Relaxed structures: Hf6PtP2

Films of Hf6PtP2 with (10-10) faces were cut to different thicknesses. Each has the bulk's composition, and bare surfaces. Indices refer to the conventional cell of the ordered crystal (P-62m). The in-plane lattice was held at the bulk's, and all atoms relaxed.

Hf6PtP2 (P-62m), relaxed in PBEsol (GPAW):
{"group": "P-62m", "cell": {"a": 7.323, "c": 3.551}, "sites": [["Hf", "3f", 0, 0.412, 0], ["Hf", "3g", 0, 0.735, 0.5], ["P", "2d", "1/3", "2/3", 0.5], ["Pt", "1a", 0, 0, 0]]}

The (10-10) surface of Hf6PtP2 (P-62m), 6.3 Å film, relaxed in r2SCAN (VASP):
9
Lattice="7.3524 0 0 0 3.5735 0 0 0 18.2181" pbc="T T F"
Hf 1.933 0 6.711
Hf 4.571 1.787 7.175
P 7.332 1.787 7.201
Pt 4.041 0 9.109
Hf 6.785 0 9.109
Hf 1.941 1.787 9.109
Hf 4.571 1.787 11.043
P 7.332 1.787 11.017
Hf 1.933 0 11.507

The (10-10) surface of Hf6PtP2 (P-62m), 6.3 Å film, relaxed in PBEsol (GPAW):
9
Lattice="7.3234 0 0 0 3.5514 0 0 0 18.2181" pbc="T T F"
Hf 1.932 0 6.718
Hf 4.596 1.776 7.207
P 7.309 1.776 7.191
Pt 3.967 0 9.109
Hf 6.734 0 9.109
Hf 1.903 1.776 9.109
Hf 4.596 1.776 11.011
P 7.309 1.776 11.027
Hf 1.932 0 11.5

The (10-10) surface of Hf6PtP2 (P-62m), 12.7 Å film, relaxed in r2SCAN (VASP):
18
Lattice="7.3524 0 0 0 3.5735 0 0 0 24.5444" pbc="T T F"
Hf 1.762 0 6.727
Hf 4.587 1.787 7.174
P 7.248 1.787 7.256
Pt 3.856 0 8.912
Hf 1.851 1.787 9.146
Hf 6.779 0 9.262
Hf 4.699 1.787 10.735
P 0.069 1.787 11.256
Hf 2.234 0 11.717
Hf 5.911 0 12.827
P 3.745 1.787 13.288
Hf 1.023 1.787 13.809
Hf 3.103 0 15.282
Hf 5.528 1.787 15.398
Pt 0.18 0 15.633
P 3.572 1.787 17.288
Hf 0.911 1.787 17.371
Hf 5.438 0 17.818

The (10-10) surface of Hf6PtP2 (P-62m), 12.7 Å film, relaxed in PBEsol (GPAW):
18
Lattice="7.3234 0 0 0 3.5514 0 0 0 24.5444" pbc="T T F"
Hf 1.777 0 6.741
Hf 4.591 1.776 7.188
P 7.223 1.776 7.28
Pt 3.832 0 8.935
Hf 1.83 1.776 9.156
Hf 6.74 0 9.27
Hf 4.679 1.776 10.748
P 0.063 1.776 11.261
Hf 2.22 0 11.717
Hf 5.881 0 12.827
P 3.724 1.776 13.283
Hf 1.018 1.776 13.796
Hf 3.079 0 15.275
Hf 5.492 1.776 15.388
Pt 0.17 0 15.609
P 3.562 1.776 17.264
Hf 0.929 1.776 17.357
Hf 5.439 0 17.803

The (10-10) surface of Hf6PtP2 (P-62m), 19.0 Å film, relaxed in r2SCAN (VASP):
27
Lattice="7.3524 0 0 0 3.5735 0 0 0 30.8708" pbc="T T F"
Hf 1.719 0 6.708
Hf 4.558 1.787 7.152
P 7.212 1.787 7.236
Pt 3.822 0 8.881
Hf 1.818 1.787 9.124
Hf 6.744 0 9.244
Hf 4.665 1.787 10.719
P 0.031 1.787 11.238
Hf 2.237 0 11.69
Hf 5.864 0 12.807
P 3.75 1.787 13.314
Hf 1.04 1.787 13.763
Pt 0.068 0 15.435
Hf 3.105 0 15.435
Hf 5.487 1.787 15.435
Hf 1.04 1.787 17.108
P 3.75 1.787 17.557
Hf 5.864 0 18.064
Hf 2.237 0 19.181
P 0.031 1.787 19.633
Hf 4.665 1.787 20.152
Hf 6.744 0 21.626
Hf 1.818 1.787 21.747
Pt 3.822 0 21.989
P 7.212 1.787 23.635
Hf 4.558 1.787 23.719
Hf 1.719 0 24.162

The (10-10) surface of Hf6PtP2 (P-62m), 19.0 Å film, relaxed in PBEsol (GPAW):
27
Lattice="7.3234 0 0 0 3.5514 0 0 0 30.8708" pbc="T T F"
Hf 1.736 0 6.74
Hf 4.56 1.776 7.18
P 7.188 1.776 7.28
Pt 3.801 0 8.921
Hf 1.799 1.776 9.151
Hf 6.707 0 9.27
Hf 4.648 1.776 10.747
P 0.028 1.776 11.258
Hf 2.226 0 11.708
Hf 5.838 0 12.819
P 3.731 1.776 13.323
Hf 1.038 1.776 13.76
Pt 0.065 0 15.435
Hf 3.09 0 15.435
Hf 5.45 1.776 15.435
Hf 1.038 1.776 17.111
P 3.731 1.776 17.548
Hf 5.838 0 18.051
Hf 2.226 0 19.162
P 0.028 1.776 19.613
Hf 4.648 1.776 20.124
Hf 6.707 0 21.601
Hf 1.799 1.776 21.719
Pt 3.801 0 21.95
P 7.188 1.776 23.591
Hf 4.56 1.776 23.691
Hf 1.736 0 24.131
